Crystal record: Co5Ag6Al (P3m1)

Co5Ag6Al was derived from Co5Ag6Cu (P3m1; itself made from Ag by substitution) by replacing Cu by Al.

How was it computed?
VASP relaxed the cell in PBE, with PBE PAW potentials (Al, Co, Ag), a 500 eV cutoff, Gaussian smearing of 0.1 eV. A copy was also relaxed with the machine-learned potential PET-OMat-S.

Computing times, on virtual CPUs of a shared server
Method | k-points | Work | Runs | Total CPU time
PBE (VASP) | 15×15×1 | 6 cells of 12 atoms, relaxed | 29 | 11 h
PET-OMat-S | n/a | 6 cells of 12 atoms, relaxed, some with phonons and elastic constants | 273 | 1.6 min
This crystal was computed as one of a series. A total includes any relaxation, mostly from another method's geometry, and further runs for band edges, spin states, other properties or references, whose cells and meshes can differ.

The density of states is a broadened average over interpolated bands, and can be 20% or more from the value at the Fermi level itself. The spins were started parallel, and another order may lie lower.

Where are the atoms?
The crystal is trigonal (P3m1). Its primitive cell in fractional coordinates:
a, b, c = 2.763, 2.763, 27.033 Å; α, β, γ = 90°, 90°, 120°
Co 0 0 0.9906
Co 0 0 0.1594
Co 0.6667 0.3333 0.5961
Co 0 0 0.6621
Co 0.6667 0.3333 0.9247
Al 0 0 0.3309
Ag 0.3333 0.6667 0.0759
Ag 0.6667 0.3333 0.2432
Ag 0 0 0.5117
Ag 0.3333 0.6667 0.4181
Ag 0 0 0.8405
Ag 0.3333 0.6667 0.747

What does the calculation predict?
Property | PBE | PET-OMat-S
Formation energy (eV/atom) | 0.246 | 0.255
Spin moment per atom (μB) | 0.73 | n/a
Volume per atom (Å³) | 14.89 | 14.87
Bulk modulus (GPa) | n/a | 115
Density of states within 0.4 eV of E_F (states/eV per atom) | 0.79 | n/a

It has no band gap in PBE, and the states at the Fermi level are mainly Co d.

What is known of its stability?
At 0 K, PET-OMat-S finds it unstable, with imaginary vibration in a supercell of 48 atoms (down to 46i cm⁻¹). In PBE it is unstable against its elements.